Computed properties of MgScPtZn (F-43m)

This crystal was built from MgScPtCu (F-43m) by replacing Cu by Zn.

We optimised the atoms and lattice with plane-wave r2SCAN in our DFT code, keeping the symmetry. For comparison we relaxed it with the hybrid HSE06 (our DFT code).

Computing times, on virtual CPUs of a shared AMD EPYC server
Method | k-points | One run
r2SCAN (our DFT code) | 9×9×9 | 16 s on 1 CPU
r2SCAN+rVV10 (VASP) | 9×9×9 | not given
HSE06 (our DFT code) | 7×7×7 | 49 s on 2 CPUs
HISS (our DFT code) | 7×7×7 | 44 s on 2 CPUs
One run is the wall time to compute the 4-atom cell from scratch, at fixed geometry with those k-points, plus any analysis of its bands, orbitals and charges, which differs between methods.

The plasma energy is the unscreened one, from the bands' slopes on the Fermi surface, which was sampled on a fine grid of its own, and not on the k-mesh. It is not the plasmon's energy, which is shifted by transitions between bands. Among metals that have been measured, Drude fits to optical data mostly come within 10% of such values for simple and noble metals. They are up to about 40% lower for transition metals and their compounds, and lower still for strongly correlated ones. Spin-orbit coupling can matter with Pt: in tests on metals with 5d elements, it lowered the plasma energy by 5% typically and 17% at most. The resistivity is only the part that phonons cause in a perfect, ordered crystal, by the Boltzmann equation with harmonic phonons and no thermal expansion. In tests, half of 74 compounds measured 1.1 to 2 times r2SCAN's value, or 1.2 to 2.1 times PBEsol's, in part from their defects. A quarter measured more, carbides often several times as much, and a few about a third less than was computed. Spin-orbit coupling is left out, and can matter with Pt: in tests with Ta, W, Re, Ir and Pt, leaving it out put the resistivity 4 to 36% low. HSE06 tends to make a metal's bands too wide and its moments too large, so a GGA is often nearer to measurement.

Formation energy (eV/atom): r2SCAN gives −0.766, HSE06 gives −0.777
Volume per atom (Å³): r2SCAN gives 16.94, HSE06 gives 17.14
Resistivity from phonons at 300 K (mean over directions), in μΩ cm: r2SCAN gives 15.3
Drude plasma energy (mean over directions), in eV: r2SCAN gives 5.89

It has no band gap in r2SCAN. It has none in HSE06 or HISS either.

At 0 K, r2SCAN finds no imaginary vibration in a supercell of 256 atoms.

data_MgScPtZn
_symmetry_space_group_name_H-M 'F-43m'
_symmetry_Int_Tables_number 216
_cell_length_a 6.472
_cell_length_b 6.472
_cell_length_c 6.472
_cell_angle_alpha 90
_cell_angle_beta 90
_cell_angle_gamma 90
loop_
_atom_site_label
_atom_site_fract_x
_atom_site_fract_y
_atom_site_fract_z
Mg1 0 0 0.5
Sc1 0 0 0
Zn1 0.25 0.25 0.75
Pt1 0.25 0.25 0.25